Relaxed structures: SbTe

In SbTe, one Sb atom in 24 (site 2 of 3) was replaced by Li or Pd. All runs used one cell of 48 atoms, in which the atoms and the lattice relaxed.

Li substituting for Sb (site 2 of 3) in SbTe (P-3m1), 1 in 24, relaxed in r2SCAN+D3(BJ):
{"group": "P3m1", "cell": {"a": 8.535, "c": 23.994}, "sites": [["Li", "1a", 0, 0, 0.2914], ["Sb", "1a", 0, 0, 0.5293], ["Sb", "1b", "1/3", "2/3", 0.136], ["Sb", "1b", "1/3", "2/3", 0.8726], ["Sb", "1c", "2/3", "1/3", 0.4612], ["Sb", "1c", "2/3", "1/3", 0.7069], ["Sb", "3d", 0.1661, 0.3322, 0.4652], ["Sb", "3d", 0.1668, 0.3336, 0.7068], ["Sb", "3d", 0.3313, 0.1656, 0.1308], ["Sb", "3d", 0.3339, 0.1669, 0.8728], ["Sb", "3d", 0.5021, 0.0042, 0.5276], ["Sb", "3d", 0.5024, 0.0049, 0.2952], ["Te", "1a", 0, 0, 0.0587], ["Te", "1a", 0, 0, 0.789], ["Te", "1b", "1/3", "2/3", 0.365], ["Te", "1b", "1/3", "2/3", 0.6351], ["Te", "1c", "2/3", "1/3", 0.2119], ["Te", "1c", "2/3", "1/3", 0.9439], ["Te", "3d", 0.0024, 0.5012, 0.0606], ["Te", "3d", 0.1629, 0.3258, 0.2126], ["Te", "3d", 0.1668, 0.3337, 0.9433], ["Te", "3d", 0.3229, 0.1615, 0.3604], ["Te", "3d", 0.3333, 0.1667, 0.6354], ["Te", "3d", 0.5001, 0.0002, 0.7889]]}

Li substituting for Sb (site 2 of 3) in SbTe (P-3m1), 1 in 24, relaxed in rVV10:
{"group": "P3m1", "cell": {"a": 8.753, "c": 24.115}, "sites": [["Li", "1a", 0, 0, 0.2917], ["Sb", "1a", 0, 0, 0.5304], ["Sb", "1b", "1/3", "2/3", 0.1343], ["Sb", "1b", "1/3", "2/3", 0.8744], ["Sb", "1c", "2/3", "1/3", 0.4615], ["Sb", "1c", "2/3", "1/3", 0.7063], ["Sb", "3d", 0.1661, 0.3322, 0.4657], ["Sb", "3d", 0.1669, 0.3337, 0.707], ["Sb", "3d", 0.3319, 0.1659, 0.1281], ["Sb", "3d", 0.3341, 0.1671, 0.8753], ["Sb", "3d", 0.5021, 0.0042, 0.5285], ["Sb", "3d", 0.5023, 0.0045, 0.2949], ["Te", "1a", 0, 0, 0.0556], ["Te", "1a", 0, 0, 0.7901], ["Te", "1b", "1/3", "2/3", 0.365], ["Te", "1b", "1/3", "2/3", 0.6347], ["Te", "1c", "2/3", "1/3", 0.2104], ["Te", "1c", "2/3", "1/3", 0.9472], ["Te", "3d", 0.003, 0.5015, 0.0574], ["Te", "3d", 0.1627, 0.3254, 0.2113], ["Te", "3d", 0.1669, 0.3338, 0.9462], ["Te", "3d", 0.3217, 0.1609, 0.3604], ["Te", "3d", 0.3333, 0.1666, 0.6348], ["Te", "3d", 0.5, 0.0001, 0.7898]]}

Pd substituting for Sb (site 2 of 3) in SbTe (P-3m1), 1 in 24, spin-polarized, relaxed in r2SCAN+D3(BJ):
{"group": "P3m1", "cell": {"a": 8.533, "c": 24.024}, "sites": [["Pd", "1a", 0, 0, 0.29], ["Sb", "1a", 0, 0, 0.5292], ["Sb", "1b", "1/3", "2/3", 0.1381], ["Sb", "1b", "1/3", "2/3", 0.8709], ["Sb", "1c", "2/3", "1/3", 0.4592], ["Sb", "1c", "2/3", "1/3", 0.7056], ["Sb", "3d", 0.1655, 0.331, 0.4641], ["Sb", "3d", 0.1668, 0.3337, 0.7068], ["Sb", "3d", 0.3305, 0.1653, 0.133], ["Sb", "3d", 0.3333, 0.1666, 0.8719], ["Sb", "3d", 0.5011, 0.0022, 0.2945], ["Sb", "3d", 0.5022, 0.0044, 0.526], ["Te", "1a", 0, 0, 0.0604], ["Te", "1a", 0, 0, 0.7889], ["Te", "1b", "1/3", "2/3", 0.3645], ["Te", "1b", "1/3", "2/3", 0.6355], ["Te", "1c", "2/3", "1/3", 0.2124], ["Te", "1c", "2/3", "1/3", 0.9428], ["Te", "3d", 0.0058, 0.5029, 0.0637], ["Te", "3d", 0.1566, 0.3133, 0.2174], ["Te", "3d", 0.1672, 0.3343, 0.9423], ["Te", "3d", 0.3105, 0.1552, 0.3576], ["Te", "3d", 0.3336, 0.1668, 0.6351], ["Te", "3d", 0.5001, 0.0003, 0.7885]]}

Pd substituting for Sb (site 2 of 3) in SbTe (P-3m1), 1 in 24, spin-polarized, relaxed in rVV10:
{"group": "P3m1", "cell": {"a": 8.753, "c": 24.055}, "sites": [["Pd", "1a", 0, 0, 0.2893], ["Sb", "1a", 0, 0, 0.5302], ["Sb", "1b", "1/3", "2/3", 0.1349], ["Sb", "1b", "1/3", "2/3", 0.8742], ["Sb", "1c", "2/3", "1/3", 0.4595], ["Sb", "1c", "2/3", "1/3", 0.7057], ["Sb", "3d", 0.1656, 0.3311, 0.4645], ["Sb", "3d", 0.1669, 0.3338, 0.7067], ["Sb", "3d", 0.3308, 0.1654, 0.1298], ["Sb", "3d", 0.3336, 0.1668, 0.8749], ["Sb", "3d", 0.501, 0.002, 0.2942], ["Sb", "3d", 0.5022, 0.0044, 0.5272], ["Te", "1a", 0, 0, 0.0565], ["Te", "1a", 0, 0, 0.7902], ["Te", "1b", "1/3", "2/3", 0.3646], ["Te", "1b", "1/3", "2/3", 0.6345], ["Te", "1c", "2/3", "1/3", 0.2106], ["Te", "1c", "2/3", "1/3", 0.947], ["Te", "3d", 0.0061, 0.503, 0.0593], ["Te", "3d", 0.1557, 0.3113, 0.216], ["Te", "3d", 0.1672, 0.3344, 0.9463], ["Te", "3d", 0.309, 0.1545, 0.3576], ["Te", "3d", 0.334, 0.167, 0.6344], ["Te", "3d", 0.5001, 0.0001, 0.7899]]}
